Relaxed structures from a DFT study of interstitial Mo in MgAl2O4 (Fd-3m)

They can include metastable forms and reference structures, such as a clean host or a free molecule. Learned potentials proposed many of the starting structures, and made any amorphous part.

A periodic cell (Al24Mg12MoO48, charge -1, net moment 1 μB), relaxed in HSE06:
85
Lattice="-8.0847 -4.0424 4.0424 -4.0424 4.0424 8.0847 -4.0424 8.0847 -4.0424" pbc="T T T"
Al -6.052 8.026 -2.086
Al -4.044 6.035 -2.042
O -5.937 6.119 -1.983
O -4.137 6.126 -0.15
O -5.943 7.85 -0.24
Al -6.036 6.001 -0.076
Al -2.008 2.017 -0.022
O -9.983 3.991 -0.042
Al -8.082 4.059 0.019
O -6.161 4.103 0.043
O -7.915 5.919 0.026
O -3.917 1.914 0.087
Mg -6.426 9.373 0.737
Mg -7.079 0.998 1.031
Mg -11.225 4.999 0.982
Mo -8.729 8.701 1.396
O -6.051 5.841 1.807
O -3.92 0.107 1.866
O -2.099 1.885 1.886
Al -6.01 4.052 1.932
O -7.963 4.226 1.9
Al -7.952 6.192 1.942
Al -10.116 0.018 2.048
O -10.227 1.941 1.966
Al -4.01 2.027 1.997
O -8.22 -0.102 2.125
O -5.941 2.194 2.061
O -12.257 3.871 2.11
O -4.093 3.922 2.094
O -7.096 7.955 2.145
O -10.438 5.907 2.416
Al -10.434 7.672 2.429
Mg -9.163 3.16 2.98
Mg -5.22 7.124 2.986
Mg -5.036 -0.96 3.072
O -5.944 3.998 3.839
O -8.187 -1.875 3.914
O -10.005 -0.116 3.931
O -6.253 0.309 3.889
Al -6.241 2.163 3.905
O -4.034 2.19 3.876
O -8.197 6.206 3.888
Al -7.982 8.144 3.923
Al -8.091 0.048 3.994
Al -12.159 3.983 4.03
Al -4.03 4.077 4.016
O -8.103 1.986 4.095
O -10.28 4.103 4.248
Al -10.073 5.937 4.185
O -10.386 7.715 4.2
O -7.929 10.052 4.186
O -12.41 5.833 4.289
O -6.087 8.253 4.288
Mg -11.101 1.031 5.04
Mg -7.063 5.05 5.037
Mg -11.222 9.117 5.115
O -6.256 2.186 5.759
O -8.039 0.154 5.917
O -7.981 8.181 5.903
Al -8.096 2.084 6.018
O -12.06 4.115 6.005
O -3.929 4.198 5.952
O -10.274 5.877 6.024
Al -10.185 3.995 6.134
Al -12.161 6.075 6.139
Al -14.153 8.138 6.129
O -10.004 2.122 6.2
O -8.255 3.986 6.16
O -5.962 6.17 6.17
O -12.269 7.988 6.232
O -14.035 6.292 6.314
Mg -9.115 -0.985 7.048
Mg -5.031 2.987 7.024
Mg -9.086 7.055 7.016
O -8.179 2.151 7.936
O -9.999 3.92 8.009
O -12.227 6.201 8.04
Al -10.111 2.027 8.098
Al -8.082 4.053 8.061
O -10.197 0.129 8.218
O -12.034 1.937 8.172
O -6.155 4.144 8.15
Al -14.128 6.106 8.16
O -10.206 1.945 10.004
Al -12.139 2.05 10.08

A periodic cell (Al24Mg12MoO48, charge -3, net moment 1 μB), relaxed in HSE06:
85
Lattice="-8.0847 -4.0424 4.0424 -4.0424 4.0424 8.0847 -4.0424 8.0847 -4.0424" pbc="T T T"
Al -6.042 8.01 -2.08
Al -2.052 4.049 -2.007
Al -4.008 6.036 -2.037
O -5.899 6.086 -2.022
O -5.953 7.792 -0.251
O -7.825 5.848 -0.069
Al -5.996 5.959 -0.112
O -4.106 6.112 -0.149
Al -1.993 2 -0.017
O -9.935 4.013 -0.013
Al -8.036 4.044 0.018
O -6.099 4.065 0.033
O -3.894 1.906 0.099
Mg -6.477 9.289 0.811
Mg -11.253 4.969 0.958
Mg -7.057 0.991 1.092
O -6.006 5.838 1.764
Al -7.945 6.334 1.819
O -3.905 0.104 1.873
O -2.059 1.886 1.887
Al -5.984 4.07 1.92
O -7.924 4.231 1.879
O -10.184 1.939 2.004
Al -3.97 2.029 2.022
O -8.256 -0.121 2.103
O -5.906 2.228 2.051
O -12.259 3.859 2.135
O -4.049 3.926 2.102
O -7.025 7.94 2.155
Al -10.465 7.608 2.413
O -10.584 5.838 2.452
Mg -9.179 3.242 2.958
Mg -5.246 7.121 2.988
Mg -5.001 -0.929 3.209
O -6.34 0.386 3.756
O -5.917 4.03 3.811
Al -7.944 8.256 3.766
O -8.19 -1.877 3.901
O -10.024 -0.132 3.91
Al -6.288 2.199 3.887
O -3.984 2.198 3.881
O -8.232 6.204 3.906
Al -8.12 0.072 3.974
Al -12.182 3.969 4.046
Al -3.997 4.065 4.026
O -8.165 2.035 4.067
O -10.812 7.572 4.136
Al -10.058 5.939 4.171
O -10.302 4.105 4.274
O -6.073 8.278 4.294
O -7.827 10.165 4.252
O -12.574 5.726 4.361
Mg -11.064 1.03 5.049
Mg -7.073 5.029 5.024
Mg -11.221 9.104 5.101
Mo -4.802 0.659 5.43
O -6.344 2.335 5.7
O -8.097 0.174 5.858
O -7.979 8.199 5.898
Al -8.117 2.095 6.003
O -3.915 4.198 5.968
O -10.284 5.893 6.02
O -12.04 4.092 6.059
Al -12.177 6.065 6.139
O -10.01 2.14 6.222
Al -10.194 4.01 6.158
O -8.293 4.023 6.18
O -5.973 6.149 6.164
O -12.261 7.97 6.249
Al -14.136 8.14 6.153
O -14.031 6.3 6.357
Mg -5.004 2.866 7.006
Mg -9.042 7.027 6.996
Mg -9.006 -1.007 7.129
O -8.175 2.166 7.937
O -9.994 3.93 8.039
Al -10.097 2.036 8.127
Al -8.069 4.051 8.075
O -6.134 4.122 8.148
O -12.193 6.192 8.061
O -10.165 0.148 8.235
O -12.022 1.933 8.185
Al -14.082 6.131 8.197
O -10.189 1.959 10.036
Al -12.136 2.041 10.085

A periodic cell (Al24Mg12MoO48, charge -4, net moment 2 μB), relaxed in HSE06:
85
Lattice="-8.0847 -4.0424 4.0424 -4.0424 4.0424 8.0847 -4.0424 8.0847 -4.0424" pbc="T T T"
Al -6.048 8.018 -2.08
Al -2.052 4.082 -2.016
O -5.912 6.094 -2.042
Al -4.001 6.09 -2.026
O -6.006 7.773 -0.253
O -4.117 6.136 -0.15
Al -6.028 5.963 -0.099
Al -1.998 2.005 -0.021
O -9.915 4.043 -0.034
Al -7.999 4.032 -0.006
O -6.067 4.087 -0.026
O -7.876 5.854 0.02
O -3.894 1.901 0.098
Mg -6.551 9.243 0.854
Mg -11.157 5.094 1.044
Mg -7.072 1.035 1.105
O -7.766 4.073 1.835
O -5.958 5.826 1.753
O -3.914 0.101 1.89
O -2.084 1.881 1.877
Al -5.931 4.064 1.89
Al -8.111 6.243 1.885
O -10.175 1.979 2.008
Al -3.963 2.02 2.035
O -5.849 2.219 2.038
O -8.27 -0.098 2.097
O -4.01 3.919 2.101
O -12.243 3.933 2.167
Al -10.601 7.402 2.233
O -7.149 7.858 2.167
O -9.76 5.415 2.414
Mg -9.219 3.393 2.906
Mg -5.29 7.1 3.01
Mg -5.033 -0.916 3.227
O -6.374 0.432 3.75
O -5.877 4.037 3.796
Al -7.947 8.258 3.833
O -8.223 -1.891 3.86
O -10.052 -0.116 3.887
Al -6.315 2.236 3.869
O -3.985 2.186 3.903
Al -8.156 0.102 3.976
O -8.187 2.123 4.038
Al -3.983 4.061 4.03
O -10.964 7.299 3.955
Al -12.23 3.97 4.091
O -8.112 6.243 4.059
Al -9.897 5.876 4.182
O -6.081 8.323 4.281
O -7.812 10.232 4.273
O -10.369 4.097 4.352
O -12.71 5.682 4.375
Mg -11.069 8.983 4.908
Mg -11.053 1.059 5.05
Mg -7.009 4.952 5.081
Mo -4.912 0.686 5.517
O -6.369 2.403 5.695
O -8.235 0.293 5.827
O -7.977 8.249 5.902
Al -8.152 2.133 5.991
O -3.922 4.201 5.958
O -10.282 5.921 6.015
O -12.088 4.121 6.11
Al -12.202 6.074 6.103
Al -14.126 8.159 6.149
Al -10.24 4.032 6.204
O -8.325 4.043 6.204
O -5.983 6.17 6.156
O -12.223 7.994 6.192
O -10.055 2.185 6.253
O -14.06 6.317 6.358
Mg -5.009 2.897 7.037
Mg -9.003 7.024 6.982
Mg -9.014 -1.023 7.115
O -8.176 2.16 7.945
O -12.191 6.199 8.016
Al -10.096 2.042 8.141
O -10.003 3.946 8.073
Al -8.08 4.045 8.097
O -10.166 0.16 8.239
O -12.028 1.942 8.195
O -6.154 4.127 8.15
Al -14.083 6.176 8.197
O -10.2 1.974 10.042
Al -12.145 2.049 10.084

A periodic cell (Al24Mg12MoO48, net moment 2 μB), relaxed in HSE06:
85
Lattice="-8.0847 -4.0424 4.0424 -4.0424 4.0424 8.0847 -4.0424 8.0847 -4.0424" pbc="T T T"
Al -4.06 6.039 -2.029
O -5.956 6.143 -1.952
O -5.936 7.901 -0.201
O -10.006 3.955 -0.077
O -4.156 6.146 -0.139
Al -2 2.023 -0.012
Al -8.099 4.055 0.006
O -6.191 4.141 0.039
Al -6.064 6.038 -0.05
O -3.911 1.913 0.089
O -7.975 5.954 0.077
Mg -6.514 9.435 0.685
Mg -7.084 1.001 1.013
Mg -11.196 4.99 0.982
Mo -8.802 8.701 1.35
O -6.098 5.875 1.822
O -3.92 0.115 1.87
O -10.253 1.945 1.94
O -2.112 1.889 1.902
Al -6.022 4.074 1.922
O -7.975 4.196 1.893
Al -2.015 -0.042 1.97
Al -4.032 2.043 1.973
O -5.956 2.214 2.033
Al -8.01 6.105 1.992
O -8.209 -0.098 2.128
Al -10.098 0.019 2.068
O -12.257 3.883 2.108
O -4.112 3.945 2.074
O -7.301 7.943 2.254
O -10.25 5.867 2.379
Al -10.459 7.617 2.409
Mg -5.052 -0.979 3.011
Mg -9.168 3.132 2.982
Mg -5.206 7.118 2.995
O -4.084 2.22 3.843
O -5.957 4.019 3.826
O -8.163 -1.868 3.932
O -9.987 -0.109 3.945
O -6.229 0.33 3.864
Al -6.239 2.196 3.876
O -8.184 6.164 3.923
Al -8.081 0.052 3.987
Al -12.147 3.995 4.037
Al -4.05 4.1 3.998
O -8.092 1.975 4.104
Al -7.991 8.058 4.071
O -12.243 5.904 4.23
Al -10.065 5.916 4.204
O -10.122 7.78 4.162
O -7.995 9.959 4.153
O -10.269 4.087 4.256
O -6.092 8.224 4.301
Mg -11.102 1.045 5.031
Mg -7.043 5.036 5.072
Mg -11.166 9.098 5.095
O -6.236 2.196 5.75
O -8.019 0.13 5.933
O -3.931 4.198 5.94
Al -8.086 2.087 6.022
O -12.069 4.136 5.988
O -10.261 5.886 6.031
O -7.969 8.172 5.964
Al -10.175 3.99 6.138
Al -12.149 6.073 6.129
O -9.995 2.115 6.203
O -8.245 3.974 6.173
O -5.944 6.171 6.189
O -12.257 7.992 6.205
O -14.021 6.259 6.269
Mg -9.153 -0.967 7.03
Mg -5.029 3.03 7.028
Mg -9.099 7.057 7.062
O -8.161 2.131 7.938
O -9.992 3.912 8.009
O -12.241 6.195 8.019
Al -10.105 2.02 8.092
Al -8.075 4.049 8.067
Al -14.147 6.07 8.13
O -10.214 0.111 8.212
O -12.029 1.943 8.167
O -6.149 4.154 8.165
O -10.21 1.928 9.987
Al -10.113 0.04 10.15
Al -12.132 2.049 10.08

A periodic cell (Al24Mg12MoO48, charge +6), relaxed in DD-RSH-CAM:
85
Lattice="-8.0847 -4.0424 4.0424 -4.0424 4.0424 8.0847 -4.0424 8.0847 -4.0424" pbc="T T T"
Al -2.043 4.053 -1.979
Al -4.02 6.104 -2.03
O -6.057 6.246 -1.89
O -9.951 3.958 -0.085
O -4.196 6.272 -0.132
O -6.216 8.057 -0.088
Al -2.071 2.008 -0.035
Al -8.076 3.949 0.03
Al -6.021 6.063 -0.006
O -4.011 1.851 0.106
O -6.195 4.228 0.135
O -7.993 6.228 0.081
Mg -11.095 5.111 0.972
Mg -7.057 0.979 1.051
O -8.114 8.049 1.838
Mg -6.169 8.529 1.821
Al -1.946 0.041 1.946
O -10.227 1.895 1.89
O -2.252 1.882 1.891
Al -4.082 2.19 1.87
O -7.961 4.208 1.892
O -6.193 6.082 1.891
Al -6.07 4.102 2.025
Al -8.097 6.022 2.059
O -9.954 6.232 2.114
Mg -4.437 -1.929 2.219
O -8.245 -0.103 2.169
O -4.027 0.04 2.188
O -5.939 2.174 2.188
O -12.264 3.986 2.155
O -4.181 3.973 2.179
Mg -9.116 3.035 2.992
Mg -4.949 6.965 3.157
O -9.877 7.976 3.842
O -10.107 -0.12 3.948
O -5.942 3.967 3.943
O -8.161 6.247 3.887
O -8.266 -1.889 3.957
Al -8.291 -0.025 4.038
Mo -4.198 0.183 4.024
O -4.146 1.959 3.966
Al -6.272 2.201 4.041
Al -12.004 4.099 4.006
Al -10.069 6.059 4.034
O -6.21 8.249 3.956
O -5.973 0.077 4.139
O -8.028 1.848 4.123
Al -4.04 4.136 4.096
O -11.973 5.99 4.141
O -10.19 4.166 4.165
Al -8.057 8.116 4.154
O -8.001 10.007 4.173
Mg -10.916 9.02 4.933
Mg -11.16 1.071 5.052
Mg -7.096 5.096 5.063
O -8.02 0.09 5.915
O -6.247 1.863 5.899
O -12.168 4.185 5.903
O -10.215 5.96 5.93
Al -8.162 1.996 6.041
O -3.985 4.132 5.959
O -7.983 8.225 5.966
Al -6.222 -0.017 6.132
O -8.203 3.88 6.129
Al -10.113 4.049 6.067
Al -12.072 6.157 6.058
O -10.015 2.137 6.2
O -5.989 6.207 6.175
O -13.945 6.28 6.208
O -12.176 8.157 6.21
Mg -9.179 -1.056 7.09
Mg -5.093 3.006 7.053
Mg -9.131 7.093 7.08
Al -8.122 4.038 7.932
O -9.996 3.923 7.952
O -12.183 6.188 7.972
Al -10.149 2.002 8.09
O -8.215 2.142 8.127
Al -14.133 6.135 8.111
O -10.269 0.091 8.197
O -6.272 4.137 8.21
O -11.999 1.897 8.269
O -10.284 1.862 9.995
Al -10.201 -0.02 10.106
Al -12.138 2.029 10.161

A periodic cell (Al24Mg12MoO48, charge +5, net moment 1 μB), relaxed in DD-RSH-CAM:
85
Lattice="-8.0847 -4.0424 4.0424 -4.0424 4.0424 8.0847 -4.0424 8.0847 -4.0424" pbc="T T T"
Al -2.038 4.057 -1.991
Al -4.027 6.103 -2.031
O -6.059 6.245 -1.891
O -9.964 3.967 -0.085
O -4.198 6.266 -0.129
O -6.241 8.04 -0.078
Al -2.067 2.025 -0.028
Al -8.086 3.988 0.029
Al -6.024 6.054 -0.002
O -3.996 1.874 0.112
O -6.199 4.228 0.123
O -7.999 6.168 0.081
Mg -7.066 0.991 1.037
Mg -11.108 5.113 0.982
Mg -6.217 8.534 1.835
Al -1.975 0.056 1.934
O -10.225 1.908 1.894
O -2.213 1.902 1.879
Al -4.085 2.148 1.924
O -7.968 4.217 1.894
O -6.193 6.076 1.891
O -8.141 8.011 1.939
Al -6.072 4.087 2.02
O -3.996 0.092 2.076
O -5.982 2.189 2.147
Al -8.101 6.035 2.078
O -9.97 6.214 2.134
Mg -4.437 -1.878 2.195
O -8.24 -0.101 2.154
O -12.28 3.984 2.164
O -4.187 3.972 2.155
Mg -9.095 3.034 3.004
Mg -4.953 6.949 3.154
O -8.253 -1.881 3.945
O -10.082 -0.104 3.937
O -4.207 2.023 3.881
O -5.955 3.975 3.936
O -8.168 6.23 3.914
O -9.893 7.963 3.867
Al -8.256 -0.015 4.033
Mo -4.205 0.113 4.016
Al -6.204 2.188 4.028
Al -12.012 4.093 4.015
Al -10.074 6.054 4.045
O -6.2 8.248 3.974
O -5.987 0.078 4.148
O -7.992 1.856 4.128
Al -4.038 4.069 4.081
Al -8.061 8.114 4.122
O -10.194 4.157 4.176
O -11.98 5.981 4.152
O -7.997 10.012 4.175
Mg -10.929 9.018 4.94
Mg -11.155 1.057 5.053
Mg -7.091 5.083 5.075
O -7.998 0.094 5.922
O -6.232 1.87 5.918
O -12.182 4.181 5.908
O -10.224 5.956 5.944
Al -8.135 2.003 6.043
O -3.975 4.133 5.958
O -7.982 8.229 5.955
Al -6.183 -0.013 6.139
Al -10.102 4.045 6.076
Al -12.082 6.152 6.067
O -10.003 2.133 6.194
O -8.202 3.887 6.156
O -5.984 6.213 6.172
O -13.952 6.28 6.215
O -12.194 8.161 6.204
Mg -5.083 3.011 7.05
Mg -9.161 -1.051 7.084
Mg -9.122 7.094 7.085
O -10.008 3.92 7.951
Al -8.121 4.055 7.982
O -12.195 6.21 7.971
Al -10.154 1.991 8.08
O -8.215 2.141 8.126
Al -14.133 6.146 8.117
O -10.257 0.086 8.194
O -6.252 4.147 8.193
O -11.999 1.867 8.256
O -10.281 1.867 9.985
Al -10.194 -0.013 10.103
Al -12.138 2.023 10.146

A periodic cell (Al24Mg12MoO48, charge +4, net moment 2 μB), relaxed in DD-RSH-CAM:
85
Lattice="-8.0847 -4.0424 4.0424 -4.0424 4.0424 8.0847 -4.0424 8.0847 -4.0424" pbc="T T T"
Al -4.032 6.093 -2.028
O -6.005 6.202 -1.952
O -9.952 3.942 -0.101
O -4.171 6.222 -0.133
O -6.108 7.944 -0.142
Al -2.064 2.079 0.019
Al -8.069 3.989 0.008
Al -5.994 6.013 0.005
O -3.997 1.913 0.139
O -6.188 4.176 0.102
O -7.953 6.058 0.075
Mg -7.051 1.001 1.039
Mg -11.075 5.091 0.983
O -10.248 1.938 1.887
O -2.204 1.924 1.927
O -7.972 4.152 1.885
O -6.189 5.941 1.892
Mg -7.681 9.968 1.865
Al -10.113 0.025 2.035
Al -1.96 0.056 1.997
Al -4.077 2.13 1.97
Al -6.071 4.055 2.024
O -8.134 8.013 1.973
O -4.008 0.097 2.075
O -12.26 3.953 2.126
Al -8.065 5.98 2.077
O -9.938 6.185 2.122
Mg -4.461 -1.859 2.183
O -8.219 -0.076 2.172
O -5.953 2.168 2.156
O -4.17 3.957 2.163
Mg -9.095 3.018 3.025
Mg -5.091 7.109 3.009
O -8.233 -1.893 3.947
O -10.032 -0.086 3.942
O -5.954 3.934 3.946
O -8.145 6.197 3.908
O -9.881 7.928 3.854
Al -8.147 -0.001 4.048
Mo -4.05 0.008 4.045
O -4.191 2.049 3.972
Al -6.15 2.098 4.042
Al -12.08 4.068 4.042
Al -4.074 4.12 4.04
Al -10.078 6.031 4.029
O -7.973 9.997 3.987
O -10.195 4.154 4.148
O -11.994 5.961 4.143
Al -8.03 8.062 4.102
O -6.034 0.166 4.19
O -7.972 1.887 4.181
O -6.178 8.226 4.167
Mg -10.937 8.974 4.929
Mg -11.132 1.049 5.065
Mg -7.068 5.066 5.068
O -12.008 4.143 5.918
O -10.214 5.964 5.922
O -8.002 8.251 5.939
O -7.967 0.115 5.964
O -6.137 1.907 6
O -3.953 3.965 5.951
Al -12.114 6.018 6.042
Al -6.14 -0.031 6.093
Al -8.111 2.016 6.076
Al -10.113 4.042 6.056
O -9.979 2.129 6.203
O -8.183 3.901 6.193
O -13.946 6.244 6.198
O -5.97 6.188 6.211
O -12.232 8.186 6.181
Mg -9.151 -1.024 7.107
Mg -9.117 7.086 7.064
Mg -5.248 3.177 7.204
O -12.187 6.187 7.945
O -10.007 3.926 7.965
Al -8.154 4.09 8.031
Al -10.197 2.02 8.062
O -8.212 2.155 8.145
Al -14.072 6.089 8.113
O -10.276 0.124 8.191
O -12.082 1.922 8.23
O -6.304 4.224 8.279
O -10.324 1.866 9.977
Al -10.114 0.012 10.109
Al -12.155 2.092 10.133

A periodic cell (Al24Mg12MoO48, charge +3, net moment 3 μB), relaxed in DD-RSH-CAM:
85
Lattice="-8.0847 -4.0424 4.0424 -4.0424 4.0424 8.0847 -4.0424 8.0847 -4.0424" pbc="T T T"
Al -4.023 6.081 -2.036
O -6.036 6.206 -1.91
O -9.965 3.954 -0.087
O -4.162 6.211 -0.138
O -6.037 7.986 -0.102
Al -2.042 2.04 -0.007
Al -8.077 4.028 0.037
Al -6.001 6.03 -0.001
O -3.973 1.904 0.119
O -6.178 4.201 0.132
O -7.954 6.055 0.099
Mg -7.068 1.002 1.041
Mg -11.102 5.102 0.982
Mg -6.245 8.508 1.816
Al -1.974 0.046 1.945
O -10.21 1.9 1.891
O -2.185 1.91 1.894
O -7.969 4.199 1.911
O -6.183 6.065 1.905
O -3.946 0.101 1.967
Al -4.086 2.121 1.966
Al -6.07 4.061 2.039
O -8.226 -0.108 2.139
Al -10.102 0.006 2.06
O -5.99 2.185 2.126
O -12.254 3.954 2.136
O -4.182 3.974 2.145
Al -8.106 6.027 2.086
O -9.981 6.185 2.143
O -8.167 7.974 2.068
Mg -4.445 -1.829 2.229
Mg -9.106 3.041 3.028
Mg -4.948 6.933 3.162
O -8.232 -1.888 3.946
O -10.02 -0.104 3.937
O -4.245 2.119 3.886
O -5.978 3.959 3.939
O -8.181 6.186 3.938
O -9.921 7.935 3.88
Al -8.118 -0.001 4.043
Mo -4.136 0.096 4.041
Al -12.088 4.071 4.016
Al -10.093 6.043 4.042
O -6.182 8.232 3.988
Al -6.169 2.104 4.051
Al -4.053 4.011 4.085
Al -8.07 8.089 4.075
O -6.17 0.18 4.216
O -8.016 1.909 4.164
O -10.233 4.148 4.189
O -11.996 5.972 4.167
O -7.98 9.997 4.172
Mg -10.961 9.015 4.925
Mg -11.118 1.027 5.054
Mg -7.09 5.052 5.096
O -12.171 4.169 5.938
O -7.963 8.21 5.938
O -8.017 0.114 5.981
O -6.251 1.918 6.003
O -3.962 4.13 5.975
O -10.234 5.953 5.957
Al -6.165 0.006 6.096
Al -8.127 2.016 6.062
Al -10.117 4.041 6.09
Al -12.087 6.141 6.076
O -10.013 2.135 6.215
O -8.224 3.905 6.201
O -5.971 6.202 6.177
O -13.957 6.259 6.217
O -12.207 8.147 6.199
Mg -9.154 -1.043 7.096
Mg -5.069 3.017 7.073
Mg -9.105 7.09 7.082
O -10.027 3.923 7.967
O -12.198 6.223 7.973
Al -10.158 1.986 8.093
O -8.234 2.146 8.145
Al -8.117 4.071 8.051
Al -14.125 6.131 8.118
O -10.251 0.083 8.211
O -6.218 4.163 8.189
O -12.001 1.841 8.266
O -10.278 1.86 9.994
Al -10.183 -0.02 10.107
Al -12.134 2.014 10.152

A periodic cell (Al24Mg12MoO48, charge +2, net moment 2 μB), relaxed in DD-RSH-CAM:
85
Lattice="-8.0847 -4.0424 4.0424 -4.0424 4.0424 8.0847 -4.0424 8.0847 -4.0424" pbc="T T T"
Al -4.026 6.073 -2.042
O -6.02 6.194 -1.917
O -9.975 3.959 -0.089
O -4.152 6.189 -0.144
O -5.968 7.962 -0.123
Al -2.029 2.047 -0.009
Al -8.077 4.043 0.034
Al -5.999 6.022 -0.001
O -3.95 1.918 0.105
O -6.168 4.187 0.131
O -7.938 5.994 0.122
Mg -7.068 1.007 1.038
Mg -11.109 5.1 0.984
Mg -6.349 8.569 1.742
O -3.904 0.132 1.901
O -10.208 1.902 1.893
O -2.159 1.921 1.889
O -7.967 4.186 1.919
O -6.179 6.048 1.909
Al -10.097 0.008 2.045
Al -1.972 0.047 1.95
Al -4.075 2.1 1.975
Al -6.067 4.052 2.038
O -8.222 -0.109 2.125
O -5.988 2.177 2.121
O -12.242 3.94 2.126
O -4.18 3.971 2.134
Al -8.112 6.023 2.085
O -8.201 7.937 2.143
O -9.996 6.168 2.155
Mg -4.515 -1.722 2.307
Mg -9.109 3.041 3.036
Mg -4.965 6.957 3.143
O -8.221 -1.888 3.935
O -10.006 -0.099 3.928
O -4.249 2.144 3.868
O -5.981 3.958 3.934
O -9.95 7.929 3.91
Al -8.093 0.004 4.042
Al -12.106 4.061 4.02
Al -10.106 6.041 4.048
O -8.198 6.164 3.954
O -6.181 8.236 4.006
Mo -4.097 0.062 4.051
Al -6.151 2.088 4.052
Al -4.055 4.002 4.075
Al -8.083 8.078 4.07
O -6.202 0.19 4.238
O -8.016 1.921 4.175
O -10.242 4.144 4.194
O -12.007 5.969 4.177
O -7.974 9.996 4.166
Mg -10.998 9.028 4.941
Mg -11.111 1.018 5.051
Mg -7.086 5.046 5.095
O -12.161 4.176 5.948
O -7.96 8.205 5.937
O -8.014 0.124 5.995
O -6.245 1.925 6.013
O -3.96 4.131 5.971
O -10.239 5.951 5.964
Al -6.142 0.004 6.099
Al -8.121 2.02 6.075
Al -10.124 4.042 6.093
Al -12.091 6.136 6.086
O -10.016 2.138 6.21
O -8.224 3.913 6.204
O -5.965 6.204 6.168
O -13.959 6.262 6.227
O -12.224 8.142 6.196
Mg -9.144 -1.037 7.097
Mg -5.06 3.018 7.071
Mg -9.1 7.088 7.078
O -10.031 3.923 7.969
O -12.201 6.226 7.98
Al -10.162 1.986 8.082
O -8.242 2.151 8.135
Al -8.104 4.077 8.059
Al -14.124 6.132 8.123
O -10.245 0.086 8.205
O -12.012 1.848 8.244
O -6.192 4.173 8.177
O -10.289 1.859 9.978
Al -10.175 -0.015 10.102
Al -12.138 2.013 10.137

A periodic cell (Al24Mg12MoO48, charge +1, net moment 1 μB), relaxed in DD-RSH-CAM:
85
Lattice="-8.0847 -4.0424 4.0424 -4.0424 4.0424 8.0847 -4.0424 8.0847 -4.0424" pbc="T T T"
Al -4.03 6.077 -2.041
O -6.026 6.191 -1.921
O -9.979 3.949 -0.089
O -4.15 6.175 -0.149
O -5.91 7.963 -0.144
Al -2.027 2.046 -0.01
Al -8.076 4.044 0.042
Al -6.018 6.035 0
O -3.937 1.939 0.085
O -6.162 4.183 0.133
O -7.946 5.93 0.144
Mg -7.06 1.005 1.042
Mg -11.107 5.099 0.982
Mg -6.416 8.578 1.694
O -3.912 0.162 1.825
O -10.206 1.902 1.898
O -2.15 1.923 1.884
O -7.962 4.177 1.935
O -6.178 6.052 1.912
Al -10.093 0.007 2.038
Al -1.994 0.044 1.964
Al -4.079 2.074 1.993
Al -6.066 4.052 2.04
O -8.218 -0.11 2.121
O -5.989 2.178 2.118
O -12.234 3.933 2.111
O -4.183 3.978 2.123
Al -8.112 6.04 2.07
O -10.001 6.165 2.159
O -8.225 7.937 2.219
Mg -4.533 -1.648 2.359
Mg -9.105 3.042 3.042
Mg -4.97 6.972 3.138
O -8.219 -1.888 3.931
O -9.997 -0.096 3.924
O -4.239 2.189 3.861
O -5.981 3.963 3.933
O -9.974 7.924 3.934
Al -8.085 0.009 4.05
Mo -4.088 0.053 4.046
Al -12.112 4.054 4.014
Al -10.11 6.044 4.049
O -8.209 6.149 3.968
O -6.178 8.231 4.034
Al -6.121 2.066 4.052
Al -4.054 4.004 4.066
Al -8.097 8.069 4.074
O -6.246 0.185 4.242
O -8.014 1.93 4.181
O -10.247 4.141 4.192
O -12.009 5.963 4.179
O -7.972 9.995 4.172
Mg -11.029 9.032 4.95
Mg -11.112 1.012 5.046
Mg -7.085 5.042 5.093
O -7.96 8.205 5.939
O -8.017 0.129 6.008
O -6.238 1.93 6.015
O -3.95 4.138 5.972
O -12.142 4.171 5.954
O -10.241 5.947 5.969
Al -6.112 0.013 6.087
Al -8.115 2.018 6.076
Al -10.13 4.04 6.09
Al -12.095 6.123 6.088
O -10.017 2.137 6.204
O -8.226 3.915 6.201
O -13.961 6.248 6.232
O -5.958 6.203 6.163
O -12.231 8.113 6.195
Mg -9.14 -1.04 7.098
Mg -5.048 3.017 7.069
Mg -9.103 7.093 7.075
O -10.034 3.924 7.962
O -12.201 6.22 7.987
Al -10.153 1.988 8.08
O -8.243 2.153 8.114
Al -8.095 4.089 8.055
Al -14.125 6.122 8.125
O -10.238 0.09 8.203
O -12.009 1.856 8.238
O -6.175 4.178 8.165
O -10.279 1.859 9.973
Al -10.162 -0.017 10.101
Al -12.132 2.015 10.134
